Crystal record: BaPbSSe (R3m)

The starting structure is that of PbS (Fm-3m), with half of the S replaced by Se and half of the Pb replaced by Ba in one ordered arrangement.

How was it computed?
PBE: plane-wave DFT (GPAW), gave the structure
HSE06@PBE: hybrid DFT (GPAW), at the PBE geometry
SevenNet-0: machine-learned potential, relaxed for itself
rSCAN: meta-GGA DFT (VASP), at the PBE geometry

Spin-orbit coupling is left out of the properties listed below, though the crystal holds Pb. The formation energy's elemental references include the S8 molecule.

Where are the atoms?
The crystal is trigonal, R3m (No. 160, hexagonal axes), with a = 4.493 Å, c = 21.866 Å. Its sites are S 3a (0, 0, 0.2527); Se 3a (0, 0, 0.7445); Ba 3a (0, 0, 0.5045); Pb 3a (0, 0, 0.9983). Ba has 3 S at 3.15 and 3 Se at 3.30 Å; Pb has 3 S at 3.12 and 3 Se at 3.12 Å.

What is known of its stability?
At 0 K, PBE finds no imaginary vibration at the zone centre, though SevenNet-0 finds a vibration that is very soft or unstable.

What does the calculation predict?
Property | Method and value
Band gap (eV) | PBE gives 1.67, HSE06@PBE gives 2.32, rSCAN gives 2.03
Formation energy (eV/atom) | PBE gives −1.299, SevenNet-0 gives −1.333
Volume per atom (Å³) | PBE gives 31.86, SevenNet-0 gives 31.98
Bulk modulus (GPa) | SevenNet-0 gives 40
Harmonic-mean electron mass (m_e) | PBE gives 0.255, rSCAN gives 0.273
Harmonic-mean hole mass (m_e) | PBE gives 0.42, rSCAN gives 0.43
Highest TO phonon at Γ (cm⁻¹) | PBE gives 188, SevenNet-0 gives 189

In PBE the gap is direct; the valence edge is mainly Se p and S p; the conduction edge is mainly Pb p.

Computing times, on virtual CPUs of a shared server
Method | k-points | One run
PBE (GPAW) | 7×7×7 | 1.7 min on 2 CPUs
rSCAN (VASP) | 7×7×7 | not given
HSE06@PBE (GPAW) | 4×4×4 | 3.7 min on 2 CPUs
SevenNet-0 | n/a | under 1 s on 1 CPU
One run is the wall time to compute the 4-atom cell from scratch, at fixed geometry with those k-points, plus any analysis of its bands, orbitals and charges, which differs between methods.